Relaxed structures: Au10Zn2Bi

One point defect at a time was put into Au10Zn2Bi: Zn vacancy; Au vacancy (14-fold site); C interstitial. The perfect cell has 26 atoms. Its lattice was held, and the atoms relaxed.

Au10Zn2Bi (P-1), relaxed in PBEsol:
{"group": "P-1", "cell": {"a": 5.408, "b": 6.922, "c": 7.262, "alpha": 81.64, "beta": 68.14, "gamma": 67.0}, "sites": [["Au", "1b", 0, 0, 0.5], ["Au", "1f", 0.5, 0, 0.5], ["Au", "2i", 0.0102, 0.643, 0.333], ["Au", "2i", 0.2866, 0.2222, 0.2067], ["Au", "2i", 0.3429, 0.6435, 0.6673], ["Au", "2i", 0.494, 0.2226, 0.7929], ["Bi", "1a", 0, 0, 0], ["Zn", "1c", 0, 0.5, 0], ["Zn", "1e", 0.5, 0.5, 0]]}

A neutral Zn vacancy in Au10Zn2Bi (P-1), 26-atom cell, relaxed in PBEsol:
25
Lattice="-2.7042 6.3722 0 2.7042 0 6.7398 8.1127 6.3722 0" pbc="T T T"
Zn -1.113 3.06 0.006
Bi -2.467 6.513 0.048
Zn 4.056 9.558 0
Au 0.027 4.987 1.318
Au 5.455 7.721 1.306
Au 5.425 4.86 1.469
Au -0.156 7.902 1.453
Au 2.633 8.491 2.002
Au 5.504 10.42 2.197
Au 2.634 4.142 2.276
Au 8.044 8.798 2.448
Au 4.063 6.43 3.338
Au 1.352 6.372 3.37
Au 6.761 6.372 3.37
Au 6.754 12.686 3.402
Au 5.477 3.947 4.292
Au 2.775 2.231 4.464
Au 5.313 8.697 4.543
Au 8.184 10.625 4.738
Au 2.86 4.843 5.287
Au 8.096 7.884 5.271
Au 8.066 5.023 5.434
Au 2.678 7.758 5.422
Zn 6.521 3.313 6.734
Bi 5.171 6.232 6.692

A neutral Zn vacancy in Au10Zn2Bi (P-1), 26-atom cell, relaxed in r2SCAN:
25
Lattice="-2.7781 6.3896 0 2.7781 0 6.7499 8.3344 6.3896 0" pbc="T T T"
Zn 3.982 3.3 0.024
Bi 2.457 6.028 0.01
Zn 4.167 9.584 0
Au 5.582 7.675 1.239
Au 0.02 4.969 1.326
Au 2.613 1.556 1.482
Au 5.625 4.814 1.538
Au 2.703 8.448 1.937
Au 5.719 10.4 2.148
Au 2.779 4.177 2.308
Au 8.215 8.773 2.398
Au 1.389 6.39 3.375
Au 6.945 6.39 3.375
Au 4.198 6.488 3.357
Au 6.914 12.681 3.393
Au 2.778 2.212 4.442
Au 5.676 4.006 4.352
Au 5.393 8.769 4.601
Au 8.41 10.721 4.812
Au 8.266 7.965 5.212
Au 2.943 4.834 5.268
Au 2.758 7.81 5.424
Au 8.308 5.104 5.511
Bi 3.1 0.361 6.74
Zn 1.574 3.09 6.726

A neutral Au vacancy (14-fold site) in Au10Zn2Bi (P-1), 26-atom cell, relaxed in PBEsol:
25
Lattice="-2.7042 6.3722 0 2.7042 0 6.7398 8.1127 6.3722 0" pbc="T T T"
Zn -1.334 3.191 0.026
Zn 4.133 9.49 0.045
Bi 0.111 0.121 0.214
Au 5.428 5 1.347
Au 0.053 7.772 1.322
Au 5.643 7.803 1.551
Au 0.028 4.681 1.651
Au 2.718 4.13 2.144
Au 2.686 8.59 2.085
Au 5.385 10.488 2.247
Au 9.295 6.524 3.173
Au 3.923 6.421 3.287
Au 1.201 6.403 3.511
Au 6.631 6.15 3.616
Au 4.882 3.995 4.234
Au 2.543 2.351 4.439
Au 0.137 3.925 4.404
Au 5.561 8.637 4.433
Au 2.794 7.926 5.279
Au 5.726 11.28 5.287
Au 8.163 7.662 5.461
Au 2.626 5.165 5.607
Zn 6.798 3.309 6.604
Zn 4.055 3.203 6.721
Bi 5.463 6.44 6.683

A neutral Au vacancy (14-fold site) in Au10Zn2Bi (P-1), 26-atom cell, relaxed in r2SCAN:
25
Lattice="-2.7781 6.3896 0 2.7781 0 6.7499 8.3344 6.3896 0" pbc="T T T"
Zn -1.343 3.145 0.008
Zn 4.261 9.493 0.063
Bi 0.132 0.185 0.353
Au 5.612 4.91 1.461
Au -0.11 7.946 1.454
Au 5.855 7.771 1.555
Au 0.051 4.6 1.688
Au 2.799 4.372 1.97
Au 2.726 8.453 1.971
Au 5.598 10.527 2.144
Au 9.615 6.428 3.275
Au 4.095 6.457 3.364
Au 1.279 6.459 3.508
Au 6.854 6.117 3.649
Au 4.958 3.879 4.133
Au 2.535 2.397 4.356
Au 5.714 8.73 4.371
Au 8.438 10.403 4.497
Au 8.62 4.933 5.412
Au 8.359 7.714 5.444
Au 2.915 7.919 5.386
Au 2.663 5.142 5.612
Bi 5.56 6.528 6.524
Zn 4.167 3.25 6.644
Zn 6.993 3.308 6.657

A neutral C interstitial in Au10Zn2Bi (P-1), 26-atom cell, relaxed in PBEsol:
27
Lattice="-2.7042 6.3722 0 2.7042 0 6.7398 8.1127 6.3722 0" pbc="T T T"
Zn 1.419 3.216 0.03
Bi 3.007 6.348 0.011
C -0.603 6.362 0.002
Zn 1.43 9.526 0
Au 0.027 4.878 1.437
Au 5.34 4.949 1.399
Au 0.068 7.835 1.426
Au 5.336 7.829 1.408
Au -0.017 2.242 2.213
Au 5.372 10.504 2.184
Au 2.693 4.063 2.342
Au 2.691 8.68 2.325
Au -1.356 6.377 3.343
Au 6.757 6.372 3.311
Au 1.351 6.36 3.402
Au 4.058 6.373 3.401
Au 5.388 8.673 4.434
Au 2.674 2.221 4.541
Au 5.414 4.131 4.523
Au 8.067 10.468 4.459
Au 2.724 4.87 5.323
Au 8.09 4.953 5.302
Au 8.036 7.812 5.299
Au 2.738 7.855 5.32
Bi 10.608 6.405 6.737
Zn 9.459 9.512 6.726
Zn 6.773 9.609 6.718

A neutral C interstitial in Au10Zn2Bi (P-1), 26-atom cell, relaxed in r2SCAN:
27
Lattice="-2.7781 6.3896 0 2.7781 0 6.7499 8.3344 6.3896 0" pbc="T T T"
Zn 1.473 3.243 0.048
Bi 3.177 6.352 0.012
Au 0.009 4.864 1.444
Au 5.477 4.971 1.381
Au 0.099 7.852 1.403
Au 5.454 7.884 1.43
Au -0.001 2.215 2.165
Au 5.497 10.562 2.155
Au 2.761 4.054 2.354
Au 2.728 8.747 2.38
Au 1.386 0.012 3.337
Au 6.936 6.397 3.296
Au 1.391 6.362 3.378
Au 4.161 6.385 3.398
Au 5.524 8.643 4.491
Au 8.274 10.516 4.491
Au 2.741 2.186 4.598
Au 5.551 4.217 4.633
Au 2.778 4.859 5.317
Au 8.315 4.943 5.268
Au 8.248 7.841 5.295
Au 2.789 7.904 5.289
C 2.155 6.376 6.735
Bi 10.975 6.433 6.744
Zn 4.271 9.529 6.748
Zn 9.701 9.527 6.738
Zn 6.95 9.643 6.723
